Crystal record: AgZrZn2 (Amm2)

AgZrZn2 was built from MgZrZn2 (Amm2) by replacing Mg by Ag.

How was it computed?
Structure relaxed by PBEsol in our DFT code. Relaxed separately: the machine-learned potential PET-OMAD-S.

Computing times, on virtual CPUs of a shared AMD EPYC server
Method | k-points | One run
PBEsol (our DFT code) | 8×12×12 | 76 s on 1 CPU
r2SCAN (our DFT code) | 8×12×12 | 2.1 min on 1 CPU
HSE06 (our DFT code) | 7×10×10 | 2.6 min on 4 CPUs
HSEsol (our DFT code) | 7×10×10 | 86 s on 4 CPUs
PET-OMAD-S | n/a | under 1 s on 1 CPU
One run is the wall time to compute the 4-atom cell from scratch, at fixed geometry with those k-points, plus any analysis of its bands, orbitals and charges, which differs between methods.

The plasma energy is the unscreened one, from the bands' slopes on the Fermi surface, which was sampled on a fine grid of its own, and not on the k-mesh. It is not the plasmon's energy, which is shifted by transitions between bands. Among metals that have been measured, Drude fits to optical data mostly come within 10% of such values for simple and noble metals. They are up to about 40% lower for transition metals and their compounds, and lower still for strongly correlated ones. The mean over directions is a root mean square. The resistivity is only the part that phonons cause in a perfect, ordered crystal, by the Boltzmann equation with harmonic phonons and no thermal expansion. In tests, half of 74 compounds measured 1.1 to 2 times r2SCAN's value, or 1.2 to 2.1 times PBEsol's, in part from their defects. A quarter measured more, carbides often several times as much, and a few about a third less than was computed. The mean over directions is the inverse of the mean conductivity, and is near a polycrystal's value.

What does the calculation predict?
Method | Formation energy (eV/atom) | Volume per atom (Å³) | Resistivity from phonons at 300 K (mean over directions), in μΩ cm | Drude plasma energy (mean over directions), in eV
PBEsol | −0.151 | 16.55 | 33.6 | 4.66
PET-OMAD-S | −0.165 | 16.49 | n/a | n/a

It has no band gap in PBEsol. It has none in HSE06 or HSEsol either. BEEF-vdW in the program VASP disagrees on the volume per atom, giving 17.90 Å³.

What is known of its stability?
At 0 K, PBEsol finds no imaginary vibration in a supercell of 192 atoms.

Where are the atoms?
data_AgZrZn2
_symmetry_space_group_name_H-M 'Amm2'
_symmetry_Int_Tables_number 38
_cell_length_a 4.223
_cell_length_b 2.845
_cell_length_c 11.021
_cell_angle_alpha 90
_cell_angle_beta 90
_cell_angle_gamma 90
loop_
_atom_site_label
_atom_site_fract_x
_atom_site_fract_y
_atom_site_fract_z
Ag1 0 0 0.9928
Zn1 0 0 0.7217
Zn2 0.5 0 0.5983
Zr1 0.5 0 0.3374